Relaxed structures: CaNi2

In CaNi2, one Ca atom in 8 was replaced by Sr, Cd or Hf. All runs used one cell of 24 atoms, in which the atoms and the lattice relaxed.

Sr substituting for Ca in CaNi2 (Fd-3m), 1 in 8, relaxed in PBEsol (VASP):
{"group": "P-43m", "cell": {"a": 7.094}, "sites": [["Ca", "3d", 0, 0, 0.5], ["Ca", "4e", 0.2486, 0.2486, 0.2486], ["Ni", "4e", 0.1247, 0.1247, 0.8753], ["Ni", "12i", 0.121, 0.3731, 0.6269], ["Sr", "1b", 0.5, 0.5, 0.5]]}

Cd substituting for Ca in CaNi2 (Fd-3m), 1 in 8, relaxed in PBEsol (VASP):
{"group": "P-43m", "cell": {"a": 7.032}, "sites": [["Ca", "3d", 0, 0, 0.5], ["Ca", "4e", 0.2533, 0.2533, 0.2533], ["Cd", "1b", 0.5, 0.5, 0.5], ["Ni", "4e", 0.1242, 0.1242, 0.8758], ["Ni", "12i", 0.131, 0.3772, 0.6228]]}

Hf substituting for Ca in CaNi2 (Fd-3m), 1 in 8, relaxed in PBEsol (VASP):
{"group": "P-43m", "cell": {"a": 7.038}, "sites": [["Ca", "3d", 0, 0, 0.5], ["Ca", "4e", 0.2456, 0.2456, 0.2456], ["Hf", "1b", 0.5, 0.5, 0.5], ["Ni", "4e", 0.1255, 0.1255, 0.8745], ["Ni", "12i", 0.1372, 0.3805, 0.6195]]}
